Relaxed structures: Ti2PtNiSi2

One point defect at a time was put into Ti2PtNiSi2: Si vacancy (next to 3 Ni, 1 Pt and 5 Ti); Pt-on-Ti antisite (11-fold site); Pt vacancy. The perfect cell has 24 atoms. Its lattice was held, and the atoms relaxed.

A neutral Si vacancy (next to 3 Ni, 1 Pt and 5 Ti) in Ti2PtNiSi2 (Pmn21), 24-atom cell, relaxed in r2SCAN:
23
Lattice="-3.7176 6.2392 0 -3.7176 -6.2392 0 3.7176 0 7.1933" pbc="T T T"
Pt -1.859 -2.383 0.414
Pt -5.576 -2.49 0.457
Si -5.576 -0.097 0.887
Ti -3.705 -4.597 1.326
Ti -3.73 1.642 1.326
Ti -3.556 -1.29 2.252
Ti -0.162 -1.29 2.252
Si -1.859 -3.207 2.67
Si -1.859 3.054 2.701
Ni -1.859 -5.583 3.148
Ni -1.859 0.687 3.145
Pt -3.729 2.461 4.049
Pt 0.012 2.461 4.049
Si -3.709 0.072 4.472
Si -0.008 0.072 4.472
Ti -1.859 -1.676 4.869
Ti -1.859 4.555 4.892
Ti -1.859 1.359 5.938
Ti 1.859 1.198 6.021
Si -0.012 -3.05 6.314
Si 0.012 3.189 6.314
Ni 0.01 -0.64 6.72
Ni -0.01 5.6 6.72

A neutral Si vacancy (next to 3 Ni, 1 Pt and 5 Ti) in Ti2PtNiSi2 (Pmn21), 24-atom cell, relaxed in PBEsol:
23
Lattice="-3.7022 6.1966 0 -3.7022 -6.1966 0 3.7022 0 7.1752" pbc="T T T"
Pt -1.851 -2.35 0.411
Pt -5.553 -2.469 0.451
Si -5.553 -0.083 0.891
Ti -3.704 -4.559 1.315
Ti -3.701 1.638 1.315
Ti -3.551 -1.284 2.247
Ti -0.151 -1.284 2.247
Si -1.851 -3.192 2.649
Si -1.851 3.044 2.695
Ni -1.851 -5.554 3.146
Ni -1.851 0.675 3.144
Pt -3.715 2.446 4.032
Pt 0.013 2.446 4.032
Si -3.694 0.064 4.466
Si -0.008 0.064 4.466
Ti -1.851 -1.679 4.857
Ti -1.851 4.517 4.884
Ti -1.851 1.356 5.92
Ti 1.851 1.19 6.019
Si -0.009 -3.033 6.294
Si 0.009 3.163 6.294
Ni 0.008 -0.633 6.708
Ni -0.008 5.563 6.708

A neutral Pt-on-Ti antisite (11-fold site) in Ti2PtNiSi2 (Pmn21), 24-atom cell, relaxed in r2SCAN:
24
Lattice="-3.7176 6.2392 0 -3.7176 -6.2392 0 3.7176 0 7.1933" pbc="T T T"
Pt -5.576 -2.466 0.449
Pt -1.859 -2.45 0.476
Si -5.576 -0.08 0.94
Si -1.859 -0.064 0.907
Ti -3.713 -4.559 1.26
Ti -3.722 1.68 1.26
Ti -3.744 -1.345 2.351
Ti 0.026 -1.345 2.351
Si -1.859 -3.246 2.723
Si -1.859 3.033 2.687
Ni -1.859 0.641 3.131
Ni -1.859 -5.576 3.153
Pt -3.696 2.405 4.043
Pt -0.021 2.405 4.043
Si -3.721 0.032 4.541
Si 0.003 0.032 4.541
Pt -1.859 -1.593 4.617
Ti -1.859 4.541 4.854
Ti 1.859 1.367 5.931
Ti -1.859 1.342 5.975
Si -0.007 -2.992 6.28
Si 0.007 3.248 6.28
Ni 0.036 -0.624 6.763
Ni -0.036 5.615 6.763

A neutral Pt-on-Ti antisite (11-fold site) in Ti2PtNiSi2 (Pmn21), 24-atom cell, relaxed in PBEsol:
24
Lattice="-3.7022 6.1966 0 -3.7022 -6.1966 0 3.7022 0 7.1752" pbc="T T T"
Pt -5.553 -2.445 0.439
Pt -1.851 -2.432 0.463
Si -5.553 -0.071 0.942
Si -1.851 -0.054 0.911
Ti -3.698 -4.515 1.255
Ti -3.706 1.681 1.255
Ti -3.723 -1.338 2.346
Ti 0.021 -1.338 2.346
Si -1.851 -3.223 2.706
Si -1.851 3.017 2.673
Ni -1.851 0.63 3.138
Ni -1.851 -5.543 3.15
Pt -3.681 2.39 4.026
Pt -0.021 2.39 4.026
Si -3.709 0.023 4.531
Si 0.006 0.023 4.531
Pt -1.851 -1.605 4.633
Ti -1.851 4.501 4.841
Ti 1.851 1.357 5.91
Ti -1.851 1.331 5.956
Si -0.007 -2.972 6.257
Si 0.007 3.224 6.257
Ni 0.034 -0.613 6.754
Ni -0.034 5.583 6.754

A neutral Pt vacancy in Ti2PtNiSi2 (Pmn21), 24-atom cell, relaxed in r2SCAN:
23
Lattice="-3.7176 6.2392 0 -3.7176 -6.2392 0 3.7176 0 7.1933" pbc="T T T"
Pt -5.576 -2.45 0.434
Si -1.859 -0.203 0.834
Si -5.576 -0.025 0.876
Ti -3.774 -4.589 1.306
Ti -3.661 1.65 1.306
Ti -3.709 -1.379 2.301
Ti -0.008 -1.379 2.301
Si -1.859 -3.189 2.513
Si -1.859 3.022 2.732
Ni -1.859 -5.613 3.143
Ni -1.859 0.645 3.135
Pt -3.764 2.454 4.058
Pt 0.047 2.454 4.058
Si -3.699 0.057 4.488
Si -0.018 0.057 4.488
Ti -1.859 -1.739 4.889
Ti -1.859 4.551 4.893
Ti -1.859 1.433 5.917
Ti 1.859 1.371 5.915
Si 0.16 -2.957 6.411
Si -0.16 3.282 6.411
Ni -0.014 -0.632 6.742
Ni 0.014 5.607 6.742
